Relaxed structures: TaWMoP3

One point defect at a time was put into TaWMoP3: P vacancy (next to 2 Mo and 4 Ta); W-on-Ta antisite. The perfect cell has 30 atoms. Its lattice was held, and the atoms relaxed.

A neutral P vacancy (next to 2 Mo and 4 Ta) in TaWMoP3 (Amm2), 30-atom cell, relaxed in PBEsol (Quantum ESPRESSO):
29
Lattice="6.4283 3.2346 0 3.2141 -6.4692 0 -3.2141 -1.6173 -8.4241" pbc="T T T"
W -0.003 -4.864 -8.385
W 3.2 -4.852 -8.382
W 0.003 -1.605 -8.385
W 3.214 -1.617 -8.4
W 3.228 1.618 -8.382
P 1.598 -4.903 -6.489
P 4.821 -4.852 -6.546
P -1.598 -1.566 -6.489
P 1.613 -1.603 -6.535
P 4.815 -1.632 -6.535
Mo 0 -3.235 -5.661
Mo 3.2 -3.248 -5.653
Mo 3.229 0.014 -5.653
Mo 6.384 -3.24 -5.646
Mo 0.044 0.005 -5.646
P 1.596 -3.274 -3.787
P 4.834 -3.241 -3.805
P 1.594 0.007 -3.805
P 4.832 0.039 -3.787
Ta 3.217 -4.885 -2.818
Ta 6.425 -4.819 -2.818
Ta 0.017 -1.595 -2.811
Ta 3.214 -1.617 -2.826
Ta 6.411 -1.64 -2.811
P 4.821 -4.852 -0.915
P 1.613 -1.623 -0.901
P 4.816 -1.612 -0.901
P 8.037 -1.642 -0.92
P 4.82 1.642 -0.92

A neutral W-on-Ta antisite in TaWMoP3 (Amm2), 30-atom cell, relaxed in PBEsol (Quantum ESPRESSO):
30
Lattice="6.4283 3.2346 0 3.2141 -6.4692 0 -3.2141 -1.6173 -8.4241" pbc="T T T"
W 0 -4.857 -8.402
W 3.214 -4.852 -8.41
W 6.429 -4.846 -8.402
W -0.005 -1.611 -8.389
W 3.219 -1.624 -8.389
P 1.607 -4.856 -6.55
P 4.821 -4.847 -6.55
P -1.607 -1.615 -6.537
P 1.607 -1.617 -6.537
P 4.822 -1.619 -6.537
Mo 3.215 -6.463 -5.651
Mo 0.005 -3.241 -5.655
Mo 3.214 -3.241 -5.651
Mo 3.209 0.007 -5.655
Mo 6.428 -3.235 -5.643
P 1.628 -6.456 -3.779
P 1.619 -3.255 -3.781
P 4.8 -3.248 -3.779
P 1.595 0.02 -3.781
P 4.821 0 -3.784
W 3.214 -4.852 -2.798
Ta 6.433 -4.844 -2.805
Ta 0.008 -1.621 -2.804
Ta 3.206 -1.614 -2.804
Ta 6.424 -1.625 -2.805
P 4.811 -4.851 -0.917
P 1.607 -1.617 -0.891
P 4.814 -1.612 -0.9
P 8.046 -1.618 -0.917
P 4.829 1.612 -0.9
